Computed properties of Ta4NbGe (Amm2)

This crystal was derived from Nb5Ge (Cmmm) by replacing 80% of the Nb by Ta in an ordered pattern.

Method
We optimised the atoms and lattice with plane-wave r2SCAN in VASP, keeping the symmetry. For comparison we relaxed it with PBEsol (GPAW) and the machine-learned potential PET-OMat-S.

Computing times, on virtual CPUs of a shared Intel Xeon server
Method | k-points | One run
r2SCAN (VASP) | 8×8×10 | not given
r2SCAN (GPAW) | 8×8×10 | 7 min on 8 CPUs
PBEsol (GPAW) | 8×8×10 | 2.5 min on 4 CPUs
OFR2 (VASP) | 8×8×10 | not given
PET-OMat-S | n/a | under 1 s on 1 CPU
One run is the wall time to compute the 6-atom cell from scratch, at fixed geometry with those k-points, plus any analysis of its bands, orbitals and charges, which differs between methods.

The density of states is a broadened average over interpolated bands, and can be 20% or more from the value at the Fermi level itself.

Structure
data_Ta4NbGe
_symmetry_space_group_name_H-M 'Amm2'
_symmetry_Int_Tables_number 38
_cell_length_a 3.479
_cell_length_b 4.472
_cell_length_c 13.49
_cell_angle_alpha 90
_cell_angle_beta 90
_cell_angle_gamma 90
loop_
_atom_site_label
_atom_site_fract_x
_atom_site_fract_y
_atom_site_fract_z
Ge1 0.5 0 0.5
Ta1 0 0 0.0004
Ta2 0 0 0.3337
Ta3 0 0 0.6658
Nb1 0.5 0 0.161
Ta4 0.5 0 0.8391

Stability
At 0 K, PET-OMat-S finds no imaginary vibration in a supercell of 24 atoms.

Properties
Property | r2SCAN | PBEsol | PET-OMat-S
Formation energy (eV/atom) | −0.126 | −0.125 | −0.100
Volume per atom (Å³) | 17.49 | 17.12 | 17.74
Bulk modulus (GPa) | n/a | n/a | 178
Density of states within 0.4 eV of E_F (states/eV per atom) | 0.73 | 0.80 | n/a

It has no band gap in r2SCAN, and the states at the Fermi level are mainly Ta d.